Relaxed structures: SbPSe

In SbPSe, every Se atom was replaced by S or Te. Each began in the structure of SbPSe, and the atoms and the lattice relaxed within its symmetry.

SbPSe (P4/nmm), unstable to distortion according to a learned potential, relaxed in r2SCAN+D3(BJ) (our DFT code):
{"group": "P4/nmm", "origin": 2, "cell": {"a": 3.614, "c": 10.249}, "sites": [["P", "2a", 0.25, 0.75, 0], ["Sb", "2c", 0.25, 0.25, 0.7604], ["Se", "2c", 0.25, 0.25, 0.3626]]}

SbPSe (P4/nmm), unstable to distortion according to a learned potential, relaxed in rVV10 (our DFT code):
{"group": "P4/nmm", "origin": 2, "cell": {"a": 3.706, "c": 10.443}, "sites": [["P", "2a", 0.25, 0.75, 0], ["Sb", "2c", 0.25, 0.25, 0.7559], ["Se", "2c", 0.25, 0.25, 0.367]]}

SbPSe (P4/nmm), unstable to distortion according to a learned potential, relaxed in SCAN+rVV10 (VASP):
{"group": "P4/nmm", "origin": 2, "cell": {"a": 3.624, "c": 10.371}, "sites": [["P", "2a", 0.25, 0.75, 0], ["Sb", "2c", 0.25, 0.25, 0.7609], ["Se", "2c", 0.25, 0.25, 0.3615]]}

SbPSe (P4/nmm), unstable to distortion according to a learned potential, relaxed in HSE06+D3(BJ) (our DFT code):
{"group": "P4/nmm", "origin": 2, "cell": {"a": 3.56, "c": 9.784}, "sites": [["P", "2a", 0.25, 0.75, 0], ["Sb", "2c", 0.25, 0.25, 0.7567], ["Se", "2c", 0.25, 0.25, 0.3722]]}

SbPS (P4/nmm), unstable to distortion according to a learned potential, relaxed in rVV10 (our DFT code):
{"group": "P4/nmm", "origin": 2, "cell": {"a": 3.794, "c": 8.793}, "sites": [["P", "2a", 0.25, 0.75, 0], ["S", "2c", 0.25, 0.25, 0.3819], ["Sb", "2c", 0.25, 0.25, 0.7186]]}

SbPS (P4/nmm), unstable to distortion according to a learned potential, relaxed in SCAN+rVV10 (VASP):
{"group": "P4/nmm", "origin": 2, "cell": {"a": 3.726, "c": 8.584}, "sites": [["P", "2a", 0.25, 0.75, 0], ["S", "2c", 0.25, 0.25, 0.3799], ["Sb", "2c", 0.25, 0.25, 0.7208]]}

SbPS (P4/nmm), unstable to distortion according to a learned potential, relaxed in HSE06+D3(BJ) (our DFT code):
{"group": "P4/nmm", "origin": 2, "cell": {"a": 3.656, "c": 8.347}, "sites": [["P", "2a", 0.25, 0.75, 0], ["S", "2c", 0.25, 0.25, 0.3817], ["Sb", "2c", 0.25, 0.25, 0.7193]]}

SbPTe (P4/nmm), unstable to distortion according to a learned potential, relaxed in rVV10 (our DFT code):
{"group": "P4/nmm", "origin": 2, "cell": {"a": 3.836, "c": 10.951}, "sites": [["P", "2a", 0.25, 0.75, 0], ["Sb", "2c", 0.25, 0.25, 0.7768], ["Te", "2c", 0.25, 0.25, 0.3642]]}

SbPTe (P4/nmm), unstable to distortion according to a learned potential, relaxed in SCAN+rVV10 (VASP):
{"group": "P4/nmm", "origin": 2, "cell": {"a": 3.743, "c": 10.8}, "sites": [["P", "2a", 0.25, 0.75, 0], ["Sb", "2c", 0.25, 0.25, 0.78], ["Te", "2c", 0.25, 0.25, 0.3608]]}

SbPTe (P4/nmm), unstable to distortion according to a learned potential, relaxed in HSE06+D3(BJ) (our DFT code):
{"group": "P4/nmm", "origin": 2, "cell": {"a": 3.675, "c": 10.223}, "sites": [["P", "2a", 0.25, 0.75, 0], ["Sb", "2c", 0.25, 0.25, 0.7758], ["Te", "2c", 0.25, 0.25, 0.3717]]}

SbPS (P4/nmm), held on the lattice of SbPSe, relaxed in r2SCAN+D3(BJ) (our DFT code):
{"group": "P4/nmm", "origin": 2, "cell": {"a": 3.614, "c": 10.251}, "sites": [["P", "2a", 0.25, 0.75, 0], ["S", "2c", 0.25, 0.25, 0.3429], ["Sb", "2c", 0.25, 0.25, 0.7563]]}

SbPS (P4/nmm), held on the lattice of SbPSe, relaxed in rVV10 (our DFT code):
{"group": "P4/nmm", "origin": 2, "cell": {"a": 3.706, "c": 10.443}, "sites": [["P", "2a", 0.25, 0.75, 0], ["S", "2c", 0.25, 0.25, 0.3469], ["Sb", "2c", 0.25, 0.25, 0.7511]]}

SbPS (P4/nmm), held on the lattice of SbPSe, relaxed in SCAN+rVV10 (VASP):
{"group": "P4/nmm", "origin": 2, "cell": {"a": 3.623, "c": 10.381}, "sites": [["P", "2a", 0.25, 0.75, 0], ["S", "2c", 0.25, 0.25, 0.3397], ["Sb", "2c", 0.25, 0.25, 0.7586]]}

SbPS (P4/nmm), held on the lattice of SbPSe, relaxed in HSE06+D3(BJ) (our DFT code):
{"group": "P4/nmm", "origin": 2, "cell": {"a": 3.56, "c": 9.786}, "sites": [["P", "2a", 0.25, 0.75, 0], ["S", "2c", 0.25, 0.25, 0.3558], ["Sb", "2c", 0.25, 0.25, 0.7489]]}
